Crystal record: Zr6OsNi (I4/mmm)

Zr6OsNi was built from Hf6FeNi (I4/mmm) by replacing Hf by Zr, then replacing Fe by Os.

Structure relaxed by r2SCAN in the program VASP. Relaxed separately: PBEsol (VASP) and the machine-learned potential MACE-MPA-0.

Computing times, on virtual CPUs of a shared Intel Xeon server
Method | k-points | One run
r2SCAN (VASP) | 8×8×8 | not given
r2SCAN (GPAW) | 8×8×8 | 16 min on 8 CPUs
PBEsol (VASP) | 8×8×8 | not given
MACE-MPA-0 | n/a | under 1 s on 1 CPU
PBEsol+DMFT (w2dynamics) | 8×8×8 | not given
One run is the wall time to compute the 8-atom cell from scratch, at fixed geometry with those k-points, plus any analysis of its bands, orbitals and charges, which differs between methods. DMFT's k-points and times are for primitive cells, which can have fewer atoms, and one run covers its bands and all the iterations of its loop.

The properties listed below are for a state with no moment on Ni. The density of states is a broadened average over interpolated bands, and can be 20% or more from the value at the Fermi level itself.

The crystal is tetragonal (I4/mmm). Its primitive cell in extended XYZ format, in Å:
8
Lattice="-4.6245 0 0 0 -4.6245 0 -2.3122 -2.3122 7.4867" pbc="T T T"
Os 0 0 0
Ni -2.312 -2.312 0
Zr -4.624 -4.624 3.733
Zr -2.312 -2.312 3.754
Zr -4.624 -2.312 1.599
Zr -2.312 -4.624 5.887
Zr -2.312 -4.624 1.599
Zr -4.624 -2.312 5.887

Property | r2SCAN | PBEsol | MACE-MPA-0
Formation energy (eV/atom) | −0.247 | −0.243 | −0.218
Volume per atom (Å³) | 20.01 | 19.32 | 20.15
Bulk modulus (GPa) | n/a | n/a | 123
Density of states at E_F (states/eV per atom) | 0.95 | 0.95 | n/a

It has no band gap in r2SCAN, and the states at the Fermi level are mainly Zr d. Dynamical mean-field theory (PBEsol+DMFT in w2dynamics; U = 8.5 eV and J = 0.93 eV on Ni d) describes the paramagnet at 600 K. Such results depend on U and J. The paramagnet is a Fermi liquid. It has a mass enhancement of 1.1 and no large unscreened d moment.

At 0 K, MACE-MPA-0 finds no imaginary vibration in a supercell of 64 atoms.